Relaxed structures: Fe4Ni

Biaxial strain was applied to Fe4Ni in the (100) plane. Positive strain is tensile. Indices refer to the conventional cell of the ordered crystal (C2/m). On the cubic axes of the simpler crystal in which Fe and Ni aren't told apart, (100) is of the type {211}. The atoms and the rest of the lattice relaxed, so that the only stress is the imposed one.

Fe4Ni (C2/m), -1.5% biaxial strain in the (100) plane, spin-polarized, relaxed in PBE:
{"group": "C2/m", "cell": {"a": 8.438, "b": 2.434, "c": 6.165, "beta": 115.86}, "sites": [["Fe", "4i", 0.094, 0, 0.397], ["Fe", "4i", 0.2098, 0.5, 0.8055], ["Ni", "2b", 0, 0.5, 0]]}

Fe4Ni (C2/m), +1.5% biaxial strain in the (100) plane, spin-polarized, relaxed in PBE:
{"group": "C2/m", "cell": {"a": 8.503, "b": 2.509, "c": 6.354, "beta": 119.71}, "sites": [["Fe", "4i", 0.0943, 0, 0.3944], ["Fe", "4i", 0.2086, 0.5, 0.8064], ["Ni", "2b", 0, 0.5, 0]]}

Fe4Ni (C2/m), +3% biaxial strain in the (100) plane, spin-polarized, relaxed in PBE:
{"group": "C2/m", "cell": {"a": 8.679, "b": 2.546, "c": 6.457, "beta": 123.87}, "sites": [["Fe", "4i", 0.096, 0, 0.3918], ["Fe", "4i", 0.2042, 0.5, 0.8032], ["Ni", "2b", 0, 0.5, 0]]}

Fe4Ni (C2/m), +3% biaxial strain in the (100) plane, other dimensions held, spin-polarized, relaxed in PBE:
{"group": "C2/m", "cell": {"a": 8.49, "b": 2.546, "c": 6.447, "beta": 117.99}, "sites": [["Fe", "4i", 0.0936, 0, 0.3951], ["Fe", "4i", 0.2098, 0.5, 0.8066], ["Ni", "2b", 0, 0.5, 0]]}
